Computed properties of SnZn5S3TeSe2 (Cm)

SnZn5S3TeSe2 was modelled from SnGe5S3Te3 (Cm; itself made from GeTe by substitution) by replacing Ge by Pb, then replacing 66.7% of the Te by Se in an ordered pattern, then replacing Pb by Zn.

The geometry is from r2SCAN (VASP, 450 eV cutoff) under symmetry constraints. Single-point runs followed with the hybrid HSE06 (VASP). Values from PBEsol (VASP) follow a separate relaxation.

Computing times, on virtual CPUs of a shared Intel Xeon server
Method | k-points | One run
r2SCAN (VASP) | 9×6×9 | 9.9 min on 16 CPUs
PBEsol (VASP) | 9×6×9 | 2.9 min on 12 CPUs
HSE06 (VASP) | 5×3×5 | 87 min on 16 CPUs
One run is the wall time to compute the 12-atom cell from scratch, at fixed geometry with those k-points, plus any analysis of its bands, orbitals and charges, which differs between methods.

An atom moved by 1.3 Å as the cell relaxed, so its bonds may not be those that it was built with. The cell's proportions changed by 33% as it relaxed. A machine-learned potential finds that this structure, once disturbed, distorts and gains at least 50 meV per atom. Spin-orbit coupling is left out of the properties listed below, though the crystal holds Te. The formation energy's elemental references include the S8 molecule.

The crystal is monoclinic (Cm). Its primitive cell in POSCAR format:
SnZn5S3TeSe2
1.0
0 3.9513 0
-1.367 0 6.7579
10.372 -1.9757 1.4667
S Zn Sn Se Te
3 5 1 2 1
Direct
0.1252 0.8047 0.2504
0.4639 0.7927 0.9278
0.2333 0.3587 0.4665
0.0196 0.8517 0.0393
0.3598 0.8762 0.7197
0.4465 0.4366 0.893
0.1302 0.4635 0.2604
0.7885 0.4531 0.5771
0.6792 0.0327 0.3584
0.7982 0.8156 0.5963
0.8921 0.3103 0.7842
0.5635 0.3042 0.1269

Method | Band gap (eV) | Formation energy (eV/atom) | Volume per atom (Å³) | Harmonic-mean electron mass (m_e)
r2SCAN | 1.33 | −0.647 | 23.74 | 0.283
HSE06 | 1.80 | n/a | n/a | n/a
PBEsol | 0.92 | −0.514 | 22.42 | 0.473

In r2SCAN the gap is nearly direct; the valence edge is mainly Te p.

At 0 K, the machine-learned potential PET-OMat-S finds it unstable against strain.